Relaxed structures: TlPO3

Films of TlPO3 with (001) faces were cut to different thicknesses. Each has the bulk's composition, and bare surfaces. The in-plane lattice was held at the bulk's, and all atoms relaxed.

TlPO3 (P21/c), relaxed in HSE06:
{"group": "P2_1/c", "cell": {"a": 6.477, "b": 4.335, "c": 13.405, "beta": 112.81}, "sites": [["O", "4e", 0.1508, 0.627, 0.6843], ["O", "4e", 0.3642, 0.1452, 0.0816], ["O", "4e", 0.4418, 0.245, 0.7795], ["P", "4e", 0.3609, 0.0072, 0.1825], ["Tl", "4e", 0.1901, 0.6734, 0.9081]]}

TlPO3 (P21/c), relaxed in PBEsol:
{"group": "P2_1/c", "cell": {"a": 6.293, "b": 4.287, "c": 12.977, "beta": 111.63}, "sites": [["O", "4e", 0.1433, 0.6357, 0.684], ["O", "4e", 0.3612, 0.159, 0.0771], ["O", "4e", 0.4351, 0.2411, 0.7826], ["P", "4e", 0.3577, 0.0104, 0.1809], ["Tl", "4e", 0.1872, 0.6662, 0.9099]]}

TlPO3 (P21/c), relaxed in r2SCAN:
{"group": "P2_1/c", "cell": {"a": 6.3, "b": 4.273, "c": 13.089, "beta": 111.48}, "sites": [["O", "4e", 0.1458, 0.639, 0.6851], ["O", "4e", 0.3614, 0.1555, 0.0796], ["O", "4e", 0.4362, 0.2445, 0.782], ["P", "4e", 0.3585, 0.0068, 0.1819], ["Tl", "4e", 0.1861, 0.6616, 0.9103]]}

The (001) surface of TlPO3 (P21/c), 6.0 Å film, relaxed in HSE06:
10
Lattice="6.4877 0 0 0 4.3372 0 0 0 17.172" pbc="T T F"
O 6.115 1.523 6.532
Tl 2.213 0.666 6.761
P 5.515 2.143 7.73
O 4.112 2.672 7.755
O 0.06 3.284 8.195
O 5.536 1.115 8.977
O 1.484 0.503 9.417
P 0.08 4.312 9.442
Tl 3.382 2.835 10.411
O 5.968 3.691 10.64

The (001) surface of TlPO3 (P21/c), 6.0 Å film, relaxed in PBEsol:
10
Lattice="6.2934 0 0 0 4.2866 0 0 0 17.172" pbc="T T F"
O 5.893 1.466 6.515
Tl 2.201 0.652 6.794
P 5.325 2.118 7.722
O 3.923 2.691 7.762
O 0.111 3.239 8.176
O 5.317 1.096 8.996
O 1.505 0.548 9.41
P 0.103 4.262 9.45
Tl 3.227 2.796 10.378
O 5.828 3.61 10.657

The (001) surface of TlPO3 (P21/c), 6.0 Å film, relaxed in r2SCAN:
10
Lattice="6.3011 0 0 0 4.2723 0 0 0 17.172" pbc="T T F"
O 5.846 1.465 6.524
Tl 2.218 0.637 6.754
P 5.316 2.115 7.738
O 3.925 2.69 7.809
O 0.098 3.226 8.174
O 5.337 1.09 8.999
O 1.51 0.554 9.363
P 0.119 4.251 9.434
Tl 3.216 2.774 10.418
O 5.89 3.601 10.648

The (001) surface of TlPO3 (P21/c), 12.1 Å film, relaxed in HSE06:
20
Lattice="6.4877 0 0 0 4.3372 0 0 0 23.2017" pbc="T T F"
O 6.207 1.431 6.53
Tl 2.318 0.641 6.671
P 5.554 2.061 7.693
O 4.159 2.588 7.653
O 0.087 3.2 8.198
O 5.55 1.035 8.957
O 1.535 0.522 9.265
P 0.158 4.281 9.372
Tl 3.277 2.896 10.467
O 6.189 3.703 10.664
O 3.434 0.634 12.537
Tl 6.347 1.441 12.734
P 2.977 0.056 13.829
O 1.6 3.815 13.937
O 4.074 3.302 14.245
O 3.048 1.137 15.003
O 5.464 1.749 15.548
P 4.07 2.276 15.509
Tl 0.818 3.697 16.531
O 3.416 2.906 16.672

The (001) surface of TlPO3 (P21/c), 12.1 Å film, relaxed in PBEsol:
20
Lattice="6.2934 0 0 0 4.2866 0 0 0 23.2017" pbc="T T F"
O 5.957 1.403 6.565
Tl 2.272 0.63 6.777
P 5.34 2.069 7.74
O 3.948 2.644 7.725
O 0.12 3.188 8.226
O 5.311 1.049 9.03
O 1.523 0.587 9.344
P 0.149 4.256 9.435
Tl 3.158 2.829 10.506
O 5.983 3.637 10.72
O 3.352 0.65 12.481
Tl 6.177 1.457 12.696
P 2.893 0.03 13.767
O 1.518 3.7 13.857
O 4.024 3.237 14.172
O 2.921 1.098 14.975
O 5.387 1.643 15.477
P 3.995 2.218 15.461
Tl 0.77 3.657 16.425
O 3.378 2.883 16.637

The (001) surface of TlPO3 (P21/c), 12.1 Å film, relaxed in r2SCAN:
20
Lattice="6.3011 0 0 0 4.2723 0 0 0 23.2017" pbc="T T F"
O 5.926 1.395 6.546
Tl 2.282 0.602 6.709
P 5.333 2.06 7.723
O 3.95 2.633 7.724
O 0.104 3.172 8.199
O 5.325 1.04 9.003
O 1.518 0.585 9.281
P 0.155 4.241 9.396
Tl 3.146 2.796 10.502
O 6.026 3.626 10.682
O 3.32 0.646 12.52
Tl 6.2 1.477 12.7
P 2.89 0.031 13.806
O 1.527 3.687 13.92
O 4.021 3.232 14.199
O 2.942 1.1 15.003
O 5.396 1.639 15.477
P 4.013 2.212 15.479
Tl 0.763 3.67 16.493
O 3.42 2.877 16.655

The (001) surface of TlPO3 (P21/c), 18.1 Å film, relaxed in HSE06:
30
Lattice="6.4877 0 0 0 4.3372 0 0 0 29.2314" pbc="T T F"
O 6.209 1.459 6.453
Tl 2.324 0.666 6.608
P 5.56 2.089 7.619
O 4.166 2.619 7.587
O 0.097 3.227 8.121
O 5.558 1.062 8.881
O 1.539 0.541 9.211
P 0.16 4.303 9.301
Tl 3.312 2.933 10.41
O 6.173 3.719 10.584
O 3.566 0.675 12.531
Tl 6.407 1.441 12.668
P 3.029 0.081 13.783
O 1.661 3.83 13.811
O 4.114 3.33 14.254
O 3.05 1.161 14.977
O 5.502 1.662 15.421
P 4.134 2.25 15.448
Tl 0.757 3.609 16.564
O 3.597 2.844 16.7
O 0.99 1.551 18.647
Tl 3.851 0.764 18.821
P 0.515 2.134 19.93
O 5.624 2.709 20.02
O 1.606 3.23 20.35
O 0.579 1.058 21.11
O 2.997 0.45 21.645
P 1.603 4.257 21.612
Tl 4.839 2.834 22.623
O 0.954 3.628 22.778

The (001) surface of TlPO3 (P21/c), 18.1 Å film, relaxed in PBEsol:
30
Lattice="6.2934 0 0 0 4.2866 0 0 0 29.2314" pbc="T T F"
O 5.961 1.418 6.557
Tl 2.283 0.644 6.778
P 5.349 2.084 7.735
O 3.957 2.66 7.727
O 0.132 3.203 8.217
O 5.323 1.064 9.024
O 1.534 0.596 9.349
P 0.158 4.268 9.431
Tl 3.18 2.851 10.514
O 5.982 3.644 10.71
O 3.431 0.688 12.527
Tl 6.221 1.452 12.695
P 2.912 0.053 13.78
O 1.549 3.712 13.815
O 4.041 3.264 14.226
O 2.908 1.121 15.005
O 5.4 1.568 15.416
P 4.037 2.197 15.451
Tl 0.727 3.595 16.537
O 3.517 2.831 16.705
O 0.967 1.501 18.521
Tl 3.769 0.707 18.718
P 0.498 2.124 19.801
O 5.415 2.739 19.883
O 1.626 3.207 20.207
O 0.523 1.06 21.014
O 2.992 0.517 21.504
P 1.6 4.227 21.496
Tl 4.666 2.787 22.453
O 0.988 3.562 22.674

The (001) surface of TlPO3 (P21/c), 18.1 Å film, relaxed in r2SCAN:
30
Lattice="6.3011 0 0 0 4.2723 0 0 0 29.2314" pbc="T T F"
O 5.923 1.417 6.509
Tl 2.287 0.623 6.681
P 5.337 2.081 7.689
O 3.954 2.656 7.698
O 0.11 3.193 8.16
O 5.333 1.061 8.967
O 1.524 0.6 9.256
P 0.159 4.258 9.361
Tl 3.164 2.82 10.479
O 6.02 3.638 10.642
O 3.425 0.682 12.536
Tl 6.235 1.468 12.669
P 2.916 0.05 13.785
O 1.562 3.696 13.822
O 4.037 3.252 14.231
O 2.92 1.116 15
O 5.395 1.56 15.41
P 4.041 2.186 15.447
Tl 0.723 3.604 16.562
O 3.532 2.818 16.695
O 0.938 1.502 18.59
Tl 3.794 0.684 18.752
P 0.498 2.122 19.87
O 5.434 2.736 19.975
O 1.625 3.197 20.264
O 0.546 1.057 21.071
O 3.003 0.52 21.533
P 1.62 4.217 21.542
Tl 4.67 2.759 22.551
O 1.034 3.553 22.722
